Relaxed structures: Hf2Se3Te

The amount of N in Hf2Se3Te was varied, by putting it in place of one Se atom (site 1 of 3) in cells of 36 and 12 atoms. In each cell the atoms and the lattice relaxed.

N substituting for Se (site 1 of 3) in Hf2Se3Te (P-3m1), 5.56% N, relaxed in PBE+D3(BJ) (VASP):
{"group": "P31m", "cell": {"a": 6.456, "c": 24.661}, "sites": [["Hf", "3c", 0, 0.6665, 0.2413], ["Hf", "3c", 0, 0.6667, 0.5006], ["Hf", "3c", 0, 0.6667, 0.7594], ["Hf", "3c", 0, 0.702, 0.0044], ["N", "1a", 0, 0, 0.0327], ["Se", "1a", 0, 0, 0.306], ["Se", "1a", 0, 0, 0.8231], ["Se", "2b", "1/3", "2/3", 0.0645], ["Se", "2b", "1/3", "2/3", 0.306], ["Se", "2b", "1/3", "2/3", 0.8227], ["Se", "3c", 0, 0.3333, 0.6947], ["Se", "3c", 0, 0.3334, 0.1778], ["Se", "3c", 0, 0.3503, 0.9379], ["Te", "1a", 0, 0, 0.5763], ["Te", "2b", "1/3", "2/3", 0.5763], ["Te", "3c", 0, 0.3333, 0.4248]]}

N substituting for Se (site 1 of 3) in Hf2Se3Te (P-3m1), 16.7% N, relaxed in PBE+D3(BJ) (VASP):
12
Lattice="3.6179 0 0 -1.8089 3.1332 0 0 0 24.1206" pbc="T T T"
Se 0 2.089 1.257
Se 1.809 1.044 4.065
Hf 0 0 5.677
Se 0 2.089 7.322
Te 1.809 1.044 10.206
Hf 0 0 12.126
Te 0 2.089 14.046
Se 1.809 1.044 16.947
Hf 0 0 18.585
Se 0 2.089 20.207
N 1.809 1.044 22.905
Hf 0 0 23.441
